Relaxed structures: Ga4AlN5

In Ga4AlN5, one N atom in 15 (next to 4 Ga) was replaced by C or Se. All runs used one cell of 30 atoms, in which the atoms and the lattice relaxed.

C substituting for N (next to 4 Ga) in Ga4AlN5 (I-4), 1 in 15, spin-polarized, relaxed in PBEsol (Quantum ESPRESSO):
{"group": "I-4", "cell": {"a": 7.099, "c": 13.441}, "sites": [["Al", "2c", 0, 0.5, 0.25], ["Al", "4f", 0, 0.5, "7/12"], ["C", "2a", 0, 0, 0], ["Ga", "8g", 0.0995, 0.7997, 0.7509], ["Ga", "8g", 0.101, 0.7975, 0.0831], ["Ga", "8g", 0.1022, 0.8001, 0.4166], ["N", "4e", 0, 0, 0.333], ["N", "8g", 0.0936, 0.3033, 0.5019], ["N", "8g", 0.0984, 0.3053, 0.1694], ["N", "8g", 0.0988, 0.3057, 0.8347]]}

Se substituting for N (next to 4 Ga) in Ga4AlN5 (I-4), 1 in 15, relaxed in PBEsol (Quantum ESPRESSO):
{"group": "I-4", "cell": {"a": 7.215, "c": 13.669}, "sites": [["Al", "2c", 0, 0.5, 0.25], ["Al", "4f", 0, 0.5, 0.5835], ["Ga", "8g", 0.0941, 0.801, 0.7525], ["Ga", "8g", 0.1072, 0.8042, 0.4161], ["Ga", "8g", 0.12, 0.7596, 0.098], ["N", "4e", 0, 0, 0.3324], ["N", "8g", 0.085, 0.3022, 0.5021], ["N", "8g", 0.1016, 0.3082, 0.1712], ["N", "8g", 0.1022, 0.311, 0.8335], ["Se", "2a", 0, 0, 0]]}
